Crystal record: HfW3Ge2Si6 (Cm)

This crystal was built from TaW3Ge2Si6 (Cm; itself made from WSi2 by substitution) by replacing Ta by Hf.

Method
The geometry is from PBEsol (GPAW, 500 eV cutoff) under symmetry constraints. Values from the machine-learned potential PET-MAD-S 1.6 follow a separate relaxation.

Computing times, on virtual CPUs of a shared server
Method | k-points | One run
PBEsol (GPAW) | 8×8×4 | 1.7 min on 6 CPUs
r2SCAN (VASP) | 8×8×4 | not given
PET-MAD-S 1.6 | n/a | under 1 s on 1 CPU
One run is the wall time to compute the 12-atom cell from scratch, at fixed geometry with those k-points, plus any analysis of its bands, orbitals and charges, which differs between methods.

The density of states is a broadened average over interpolated bands, and can be 20% or more from the value at the Fermi level itself.

Structure
The crystal is monoclinic (Cm). Its primitive cell in fractional coordinates:
a, b, c = 4.642, 4.642, 9.235 Å; α, β, γ = 89.97°, 89.97°, 59.91°
Si 0.6652 0.6652 0.0028
Si 0.336 0.336 0.9999
Si 0.1659 0.1659 0.2429
Si 0.8346 0.8346 0.2464
Si 0.6646 0.6646 0.4957
Si 0.1642 0.1642 0.7579
Ge 0.3324 0.3324 0.5005
Ge 0.8324 0.8324 0.7522
Hf 0.0009 0.0009 0.4988
W 0.0016 0.0016 0.0021
W 0.5012 0.5012 0.2455
W 0.5009 0.5009 0.7552

Properties
Formation energy (eV/atom): PBEsol gives −0.342, PET-MAD-S 1.6 gives −0.183
Volume per atom (Å³): PBEsol gives 14.35, PET-MAD-S 1.6 gives 14.34
Bulk modulus (GPa): PET-MAD-S 1.6 gives 171
Density of states within 0.4 eV of E_F (states/eV per atom): PBEsol gives 0.25

It has no band gap in PBEsol, and the states at the Fermi level are mainly W d and Hf d.

Stability
At 0 K, PET-MAD-S 1.6 finds no imaginary vibration in a supercell of 48 atoms.